Relaxed structures from a DFT study of Ti on Ga's site in GaAs (F-43m)

They can include metastable forms and reference structures, such as a clean host or a free molecule. Learned potentials proposed many of the starting structures, and made any amorphous part.

A periodic cell (As27Ga26Ti, charge -3, net moment 2 μB), relaxed in HSE06:
54
Lattice="-8.502 0 8.502 0 8.502 8.502 -8.502 8.502 0" pbc="T T T"
As -4.272 4.274 4.232
As -7.106 7.121 4.179
As -9.94 9.926 4.226
Ga -5.695 5.719 5.639
Ga -8.504 8.507 5.643
Ga -8.501 2.904 5.651
Ga -2.844 2.851 5.66
Ga -2.006 7.736 6.491
As -7.072 4.282 7.071
As -4.292 7.029 7.134
As -9.934 7.093 7.072
As -12.779 9.925 7.067
As -7.088 9.928 7.076
As -9.94 12.794 7.065
Ga -11.353 2.904 8.502
Ga -8.51 5.677 8.495
Ga -11.361 8.507 8.504
Ga -5.668 8.5 8.495
Ga -14.226 11.306 8.53
Ga -8.526 11.361 8.479
Ga -11.421 14.099 8.597
As -15.68 9.86 9.829
As -9.974 15.628 9.821
As -9.933 4.281 9.934
As -12.825 7.122 9.902
As -7.082 7.09 9.92
As -9.928 9.929 9.918
As -4.252 9.94 9.917
As -7.114 12.806 9.892
As -12.781 12.637 9.986
Ga -11.365 5.719 11.311
Ga -8.506 8.5 11.334
Ga -16.978 11.307 11.283
Ga -5.7 11.359 11.306
Ga -14.177 14.121 11.331
Ga -8.595 14.246 11.259
Ga -11.341 16.958 11.311
Ga -14.154 8.683 11.356
Ga -11.402 11.217 11.459
As -9.863 7.026 12.709
As -15.518 12.635 12.728
As -9.921 12.779 12.695
As -12.766 15.58 12.743
As -7.086 9.939 12.753
As -12.569 9.669 12.938
Ga -14.046 11.215 14.106
Ga -16.908 14.096 14.088
Ga -11.346 14.138 14.161
Ga -14.196 16.958 14.169
As -10.265 10.235 15.238
As -15.688 15.629 15.537
As -12.812 12.782 15.589
Ti -8.813 8.689 16.695
Ga -14.247 14.248 16.915

A periodic cell (As27Ga26Ti, charge -2, net moment 3 μB), relaxed in HSE06:
54
Lattice="-8.502 0 8.502 0 8.502 8.502 -8.502 8.502 0" pbc="T T T"
As -7.087 7.083 4.235
As -9.922 9.92 4.239
As -4.25 4.255 4.252
Ga -5.674 5.68 5.676
Ga -8.498 8.503 5.656
Ga -11.328 11.334 5.676
As -7.078 4.238 7.083
As -9.922 7.083 7.083
As -4.233 7.075 7.095
As -12.765 9.921 7.082
As -7.078 9.922 7.083
As -9.918 12.768 7.087
Ti -8.537 0.07 8.468
Ga -8.503 5.653 8.501
Ga -11.349 8.503 8.505
Ga -5.655 8.499 8.502
Ga -14.175 11.323 8.544
Ga -8.498 11.348 8.505
Ga -11.309 14.176 8.551
As -9.92 4.237 9.926
As -12.77 7.083 9.917
As -7.081 7.078 9.922
As -9.922 9.923 9.925
As -4.237 9.918 9.924
As -12.755 12.75 9.912
As -7.082 12.773 9.922
As -9.898 15.59 9.913
As -15.556 9.925 9.952
Ga -11.328 5.68 11.33
Ga -14.172 8.525 11.336
Ga -8.502 8.5 11.348
Ga -16.963 11.323 11.332
Ga -5.673 11.331 11.33
Ga -14.16 14.153 11.345
Ga -8.536 14.178 11.32
Ga -11.314 16.958 11.319
Ga -11.343 11.339 11.356
As -9.908 7.075 12.769
As -12.748 9.907 12.758
As -7.079 9.918 12.765
As -15.591 12.75 12.75
As -9.914 12.758 12.756
As -12.752 15.603 12.755
Ga -11.332 8.506 14.171
Ga -14.15 11.339 14.162
Ga -8.529 11.339 14.163
Ga -16.955 14.175 14.195
Ga -11.342 14.152 14.164
Ga -14.188 16.959 14.192
As -9.991 9.978 15.512
As -12.75 12.758 15.594
As -15.596 15.591 15.606
Ga -11.342 11.339 16.975
Ga -14.189 14.18 16.968

A periodic cell (As27Ga26Ti, charge +1), relaxed in DD-RSH-CAM:
54
Lattice="-8.502 0 8.502 0 8.502 8.502 -8.502 8.502 0" pbc="T T T"
Ga -2.832 2.841 0.025
Ga -5.64 5.65 0.026
Ga -5.668 2.845 2.837
Ga -0.025 2.845 2.835
Ga -2.837 5.676 2.838
Ga -2.858 0.049 2.856
Ga -8.481 5.65 2.862
As -4.251 4.26 4.252
As -7.081 7.098 4.25
As -9.91 9.924 4.263
Ga -5.645 0.049 5.644
Ga -0.025 5.652 5.641
Ga -8.483 2.839 5.672
Ga -2.834 2.845 5.665
Ga -11.328 5.671 5.676
Ga -5.667 5.677 5.663
Ga -8.498 8.501 5.676
Ga -5.674 11.334 5.674
As -7.087 4.266 7.083
As -9.917 7.09 7.086
As -4.255 7.099 7.078
As -12.738 9.925 7.091
As -7.085 9.921 7.086
As -9.914 12.75 7.089
Ga -5.666 2.846 8.471
Ga -8.502 5.678 8.501
Ga -2.863 5.652 8.471
Ga -11.328 8.502 8.505
Ga -5.676 8.502 8.5
Ga -8.501 11.329 8.502
Ti -8.488 16.9 8.515
As -9.918 4.267 9.919
As -12.75 7.098 9.924
As -7.088 7.09 9.918
As -15.622 9.914 9.878
As -9.917 9.922 9.918
As -4.265 9.927 9.912
As -12.76 12.744 9.919
As -7.089 12.752 9.917
As -9.961 15.569 9.952
Ga -5.675 5.674 11.327
Ga -14.166 8.511 11.339
Ga -8.505 8.503 11.329
Ga -11.33 11.332 11.33
As -7.094 9.927 12.743
As -15.585 12.746 12.746
As -9.923 7.098 12.752
As -12.751 9.931 12.756
As -9.92 12.742 12.763
As -12.751 15.585 12.754
Ga -11.335 8.511 14.171
As -9.87 9.895 15.643
As -12.742 12.742 15.587
As -15.548 15.569 15.55

A periodic cell (As27Ga26Ti, charge -1, net moment 2 μB), relaxed in DD-RSH-CAM:
54
Lattice="-8.502 0 8.502 0 8.502 8.502 -8.502 8.502 0" pbc="T T T"
As -7.083 7.089 4.235
As -9.92 9.923 4.241
As -4.25 4.256 4.252
Ga -5.671 5.683 5.669
Ga -8.502 8.503 5.656
Ga -11.332 11.334 5.671
As -7.08 4.252 7.08
As -9.92 7.087 7.083
As -4.237 7.089 7.083
As -12.761 9.924 7.083
As -7.082 9.918 7.084
As -9.918 12.762 7.086
Ga -8.502 5.663 8.502
Ga -11.347 8.503 8.502
Ga -5.656 8.503 8.504
Ga -14.175 11.337 8.522
Ga -8.501 11.341 8.502
Ga -11.341 14.163 8.525
Ti -8.498 16.967 8.506
As -9.923 4.253 9.924
As -12.767 7.089 9.921
As -7.083 7.087 9.922
As -9.92 9.919 9.921
As -4.241 9.924 9.923
As -15.558 9.964 9.947
As -12.76 12.748 9.912
As -7.084 12.763 9.92
As -9.964 15.539 9.964
Ga -11.334 5.682 11.334
Ga -14.171 8.542 11.334
Ga -8.501 8.503 11.349
Ga -16.982 11.338 11.331
Ga -11.34 11.342 11.339
Ga -5.671 11.334 11.333
Ga -14.165 14.168 11.341
Ga -8.528 14.162 11.342
Ga -11.334 16.983 11.335
As -15.594 12.749 12.747
As -9.92 7.089 12.768
As -12.751 9.923 12.755
As -7.081 9.924 12.764
As -9.913 12.747 12.762
As -12.752 15.602 12.754
Ga -11.332 8.541 14.174
Ga -14.167 11.342 14.167
Ga -8.525 11.336 14.176
Ga -16.98 14.164 14.166
Ga -11.34 14.167 14.165
Ga -14.171 16.983 14.172
As -15.541 15.539 15.543
As -9.945 9.96 15.561
As -12.743 12.746 15.594
Ga -11.329 11.336 16.983
Ga -14.163 14.161 16.979

A periodic cell (As27Ga26Ti, net moment 1 μB), relaxed in DD-RSH-CAM:
54
Lattice="-8.502 0 8.502 0 8.502 8.502 -8.502 8.502 0" pbc="T T T"
Ga -5.67 2.844 2.834
Ga -8.506 5.662 2.843
Ga -2.857 0.021 2.851
As -7.085 7.097 4.24
As -4.251 4.261 4.251
As -9.917 9.928 4.253
Ga -5.647 0.021 5.651
Ga -8.507 2.836 5.674
Ga -2.832 2.845 5.666
Ga -11.327 5.67 5.668
Ga -5.671 5.681 5.661
Ga -8.501 8.506 5.664
Ga -5.669 11.337 5.669
As -7.086 4.262 7.077
As -9.915 7.091 7.085
As -4.253 7.098 7.075
As -12.746 9.93 7.087
As -7.084 9.921 7.085
As -9.918 12.76 7.088
Ga -11.33 2.842 8.505
Ga -5.668 2.849 8.494
Ga -14.125 5.639 8.507
Ga -2.878 5.643 8.492
Ga -8.501 5.671 8.501
Ga -11.335 8.505 8.501
Ga -5.667 8.504 8.502
Ga -8.501 11.338 8.5
Ti -8.488 16.897 8.515
As -9.919 4.263 9.925
As -12.75 7.096 9.926
As -7.088 7.091 9.919
As -9.916 9.922 9.918
As -4.256 9.931 9.916
As -15.575 9.952 9.911
As -12.768 12.742 9.925
As -7.085 12.759 9.916
As -10.013 15.534 9.959
Ga -8.503 2.842 11.335
Ga -11.333 5.681 11.341
Ga -5.675 5.672 11.335
Ga -14.166 8.529 11.335
Ga -8.503 8.506 11.339
Ga -11.333 11.337 11.335
As -9.919 7.097 12.762
As -12.751 9.93 12.754
As -7.087 9.929 12.752
As -15.587 12.749 12.75
As -9.915 12.747 12.756
As -12.752 15.586 12.755
Ga -8.502 5.661 14.158
Ga -11.334 8.53 14.173
As -15.496 15.529 15.544
As -9.919 9.935 15.608
As -12.733 12.739 15.582

A periodic cell (As27Ga26Ti, charge -3, net moment 2 μB), relaxed in DD-RSH-CAM:
54
Lattice="-8.502 0 8.502 0 8.502 8.502 -8.502 8.502 0" pbc="T T T"
As -4.271 4.274 4.232
As -7.104 7.126 4.172
As -9.939 9.928 4.228
Ga -5.699 5.721 5.636
Ga -8.501 8.507 5.643
Ga -8.505 2.9 5.652
Ga -2.842 2.853 5.662
Ga -2.009 7.725 6.487
As -7.071 4.279 7.07
As -4.301 7.039 7.13
As -9.934 7.093 7.072
As -12.777 9.928 7.068
As -7.088 9.936 7.072
As -9.941 12.804 7.065
Ga -11.352 2.9 8.498
Ga -8.51 5.676 8.495
Ga -11.361 8.507 8.506
Ga -5.674 8.506 8.495
Ga -14.224 11.308 8.532
Ga -8.529 11.364 8.476
Ga -11.429 14.102 8.593
As -15.675 9.862 9.834
As -9.984 15.632 9.824
As -9.935 4.278 9.934
As -12.832 7.127 9.905
As -7.082 7.092 9.92
As -9.932 9.937 9.918
As -4.251 9.939 9.918
As -7.115 12.807 9.891
As -12.775 12.632 9.993
Ga -11.369 5.721 11.308
Ga -8.506 8.506 11.328
Ga -16.976 11.309 11.285
Ga -5.7 11.359 11.305
Ga -14.178 14.118 11.33
Ga -8.596 14.25 11.257
Ga -11.343 16.96 11.319
Ga -14.146 8.692 11.365
Ga -11.409 11.203 11.474
As -9.866 7.035 12.699
As -15.511 12.63 12.734
As -9.919 12.777 12.689
As -12.764 15.573 12.744
As -7.085 9.938 12.755
As -12.546 9.635 12.961
Ga -14.031 11.202 14.099
Ga -16.911 14.1 14.08
Ga -11.344 14.131 14.163
Ga -14.189 16.959 14.167
As -10.28 10.226 15.223
As -15.685 15.632 15.528
As -12.818 12.779 15.59
Ti -8.802 8.695 16.706
Ga -14.25 14.252 16.915

A periodic cell (As27Ga26Ti, charge -2, net moment 3 μB), relaxed in DD-RSH-CAM:
54
Lattice="-8.502 0 8.502 0 8.502 8.502 -8.502 8.502 0" pbc="T T T"
As -7.084 7.082 4.238
As -9.919 9.923 4.243
As -4.251 4.257 4.251
Ga -5.673 5.679 5.679
Ga -8.495 8.503 5.659
Ga -11.329 11.338 5.675
As -7.08 4.238 7.082
As -9.919 7.086 7.086
As -4.233 7.077 7.093
As -12.763 9.923 7.085
As -7.076 9.923 7.083
As -9.916 12.766 7.089
Ga -8.502 5.654 8.502
Ga -11.345 8.503 8.508
Ga -5.657 8.496 8.5
Ga -14.173 11.332 8.542
Ga -8.498 11.341 8.506
Ga -11.315 14.168 8.543
As -9.921 4.238 9.924
As -12.767 7.082 9.919
As -7.084 7.082 9.92
As -9.921 9.924 9.927
As -4.24 9.922 9.918
As -12.753 12.753 9.918
As -7.082 12.771 9.921
As -9.927 15.576 9.936
As -15.552 9.937 9.956
Ga -11.325 5.679 11.33
Ga -14.174 8.521 11.335
Ga -8.504 8.497 11.346
Ga -16.965 11.332 11.335
Ga -5.673 11.333 11.329
Ga -14.167 14.154 11.339
Ga -8.528 14.174 11.322
Ga -11.326 16.971 11.329
Ga -11.34 11.334 11.354
As -9.911 7.078 12.769
As -12.751 9.905 12.755
As -7.085 9.924 12.761
As -15.587 12.753 12.752
As -9.915 12.765 12.752
As -12.752 15.595 12.754
Ga -11.331 8.506 14.171
Ga -14.154 11.334 14.164
Ga -8.533 11.344 14.164
Ga -16.965 14.167 14.188
Ga -11.336 14.153 14.17
Ga -14.18 16.972 14.178
As -9.986 9.976 15.517
As -12.755 12.765 15.592
As -15.573 15.577 15.576
Ti -8.528 8.542 16.979
Ga -11.34 11.343 16.971
Ga -14.188 14.176 16.975
